KFeV2O6 (P4mm)

The starting structure is that of NaBiTi2O6 (Cmm2), with Ti replaced by V, Bi replaced by Fe, and Na replaced by K.

VASP relaxed the atoms and the lattice in PBE+U, with PBE PAW potentials (O, K_sv, V_pv, Fe_pv), a 520 eV cutoff, Gaussian smearing of 0.05 eV, U = 3.25 eV on V d, U = 5.3 eV on Fe d and 4×4×2 k-points along the computed cell's own vectors. r2SCAN was run once at that geometry, with no U, from the same starting spins. The spins are collinear and spin–orbit coupling is left out, so no moment has an orbital part. An atom's moment is the part within a sphere round it, so the atoms' moments needn't add up to the cell's. In a test, such moments on V to Ni lay typically 0.2 to 0.4 μB from measured ordered moments. In a test, a search of spin orders like the one below ended with antiparallel spins for three in four known antiferromagnets, and with parallel ones for seven in eight ferromagnets.

Computing times, on virtual CPUs of a shared server
Method | k-points | Work | Runs | Total CPU time
PBE+U (VASP) | 4×4×2 | 1 cell of 20 atoms, relaxed | 15 | 3.8 h
r2SCAN (VASP) | 4×4×2 | 1 cell of 20 atoms, fixed geometry | 1 | 67 min
A total includes any relaxation, mostly from another method's geometry, and further runs for band edges, spin states, other properties or references, whose cells and meshes can differ.

The atoms moved far, or the cell changed much in shape, as it relaxed. So its bonds may not be those of the starting structure. The PBE+U formation energy is against the pure elements, each relaxed by the same method but with no U on V or Fe. It includes the fitted corrections of Wang et al. (2021) that the Materials Project uses: −0.687 eV for each O, −1.700 eV for each V and −2.256 eV for each Fe. In a test on known compounds, such values lay typically 0.05 eV per atom from measured enthalpies, and over 0.18 in one case of ten. It doesn't show whether the crystal is stable against other compounds.

The crystal is tetragonal (P4mm). Its 20-atom cell in POSCAR format:
KFeV2O6
1.0
3.8218 -3.8218 0
3.8218 3.8218 0
0 0 10.127
O K V Fe
12 2 4 2
Direct
0 0.5 0.3166
0.5 0 0.3166
0.7407 0.7407 0.0404
0.2593 0.2593 0.0404
0.2593 0.7407 0.0404
0.7407 0.2593 0.0404
0 0.5 0.8166
0.5 0 0.8166
0.7407 0.7407 0.5404
0.2593 0.2593 0.5404
0.2593 0.7407 0.5404
0.7407 0.2593 0.5404
0 0 0.2343
0 0 0.7343
0 0.5 0.481
0.5 0 0.481
0 0.5 0.981
0.5 0 0.981
0.5 0.5 0.0989
0.5 0.5 0.5989

Spin moments in μB, in the same order of atoms:
PBE+U: −0.09 0.10 0.14 0.14 0.14 0.14 0.09 −0.10 −0.14 −0.14 −0.14 −0.14 0.00 0.00 1.01 −1.05 −1.01 1.05 4.17 −4.17
r2SCAN: −0.10 0.11 0.17 0.17 0.17 0.17 0.10 −0.11 −0.17 −0.17 −0.17 −0.17 0.00 0.00 0.89 −1.01 −0.89 1.01 3.94 −3.94

Net spin moment of the 20-atom cell: PBE+U gives 0.00 μB, r2SCAN gives 0.00 μB
Formation energy: PBE+U gives −2.125 eV/atom
Volume: PBE+U gives 14.79 Å³ per atom

In PBE+U the state given has antiparallel spins that cancel, and a gap at the computed k-points. Its spins started with sizes of 3 μB on V and 5 μB on Fe. The cell was doubled to hold this order. The crystal was first relaxed from a start with parallel spins, and two other patterns of signs were then tried at that geometry. The lower lay 16 meV per atom of Fe or V below the first state, so it was relaxed in its turn and is the one given. The first had parallel spins, with a net moment of 14.00 μB for this cell. An order that wasn't tried may lie lower. The relaxation kept the symmetry of the atoms and their starting spins. Any distortions of under 0.02 Å were then averaged out. The crystal started in the space group Cmm2 and ended in P4mm. That change may belong to this one state at 0 K, and need not be seen in a sample.